TiWNb5Ru7 (Amm2)

This crystal was built from TiTaNb5Ru7 (Amm2; itself made from NbRu by substitution) by replacing Ta by W.

We optimised the atoms and lattice with plane-wave PBE, keeping the symmetry. For comparison we relaxed it with the machine-learned potential PET-OMat-S and r2SCAN.

Computing times, on virtual CPUs of a shared Intel Xeon (Granite Rapids) server
Method | k-points | One run
PBE | 10×7×7 | 4 min on 4 CPUs
r2SCAN | 10×7×7 | 1.8 min on 8 CPUs
PET-OMat-S | n/a | under 1 s on 1 CPU
One run is the wall time to compute the 14-atom cell from scratch, at fixed geometry with those k-points, plus any analysis of its bands, orbitals and charges, which differs between methods.

A machine-learned potential finds that this structure, once disturbed, distorts and gains at least 28 meV per atom. The density of states is a broadened average over interpolated bands, and can be 20% or more from the value at the Fermi level itself.

The crystal is orthorhombic (Amm2). Its primitive cell in fractional coordinates:
a, b, c = 3.046, 4.46, 16.383 Å; α, β, γ = 97.82°, 90°, 90°
Ti 0 0.142 0.2841
Nb 0 0.9964 0.9929
Nb 0 0.4326 0.8653
Nb 0 0.8566 0.7132
Nb 0 0.2808 0.5616
Nb 0 0.7155 0.4311
Ru 0.5 0.9226 0.8451
Ru 0.5 0.3563 0.7127
Ru 0.5 0.7906 0.5812
Ru 0.5 0.2055 0.411
Ru 0.5 0.6413 0.2826
Ru 0.5 0.0749 0.1498
Ru 0.5 0.5107 0.0215
W 0 0.574 0.1481

At 0 K, PET-OMat-S finds it unstable, with imaginary vibration at the zone centre (down to 70i cm⁻¹).

Method | Formation energy (eV/atom) | Volume per atom (Å³) | Density of states within 0.4 eV of E_F (states/eV per atom)
PBE | −0.211 | 15.75 | 0.93
PET-OMat-S | −0.184 | 15.86 | n/a
r2SCAN | −0.251 | 15.54 | 0.83

It has no band gap in PBE, and the states at the Fermi level are mainly Nb d and Ru d.